Trigonal ScBi2SbSe6 from first principles

This crystal was built from ScBi2SbTe6 (R3m; itself made from Bi2Te3 by substitution) by replacing Te by Se.

Structure relaxed by PBE+D3(BJ) in the program VASP. Also run on that structure: r2SCAN+rVV10 (VASP). Relaxed separately: the machine-learned potential PET-OMAD-S+D3(BJ).

Computing times, on virtual CPUs of a shared server
Method | k-points | One run
PBE+D3(BJ) (VASP) | 7×7×7 | 4.4 min on 2 CPUs
r2SCAN+rVV10 (VASP) | 7×7×7 | 31 min on 4 CPUs
PET-OMAD-S+D3(BJ) | n/a | under 1 s on 1 CPU
One run is the wall time to compute the 10-atom cell from scratch, at fixed geometry with those k-points, plus any analysis of its bands, orbitals and charges, which differs between methods.

Spin-orbit coupling is left out of the properties listed below, though the crystal holds Bi.

Property | Method and value
Band gap (eV) | PBE+D3(BJ) gives 0.43, r2SCAN+rVV10 gives 0.62
Formation energy (eV/atom) | PBE+D3(BJ) gives −0.672, PET-OMAD-S+D3(BJ) gives −0.656
Volume per atom (Å³) | PBE+D3(BJ) gives 26.57, PET-OMAD-S+D3(BJ) gives 25.01
Bulk modulus (GPa) | PET-OMAD-S+D3(BJ) gives 46
Harmonic-mean electron mass (m_e) | PBE+D3(BJ) gives 0.198
Harmonic-mean hole mass (m_e) | PBE+D3(BJ) gives 0.28

In PBE+D3(BJ) the gap is direct; the valence edge is mainly Se p; the conduction edge is mainly Bi p, Sb p and Se s.

At 0 K, PET-OMAD-S+D3(BJ) finds no imaginary vibration in a supercell of 40 atoms.

The crystal is trigonal (R3m). Its primitive cell in POSCAR format:
ScBi2SbSe6
1.0
2.0129 -3.4865 0
-2.0129 -3.4865 0
0 2.3243 -18.9273
Sc Sb Se Bi
1 1 6 2
Direct
0.7996 0.7996 0.3987
0.7014 0.7014 0.1042
0.6048 0.6048 0.8144
0.0014 0.0014 0.0042
0.8931 0.8931 0.6794
0.1105 0.1105 0.3315
0.4953 0.4953 0.4859
0.3951 0.3951 0.1854
0.1982 0.1982 0.5946
0.3006 0.3006 0.9018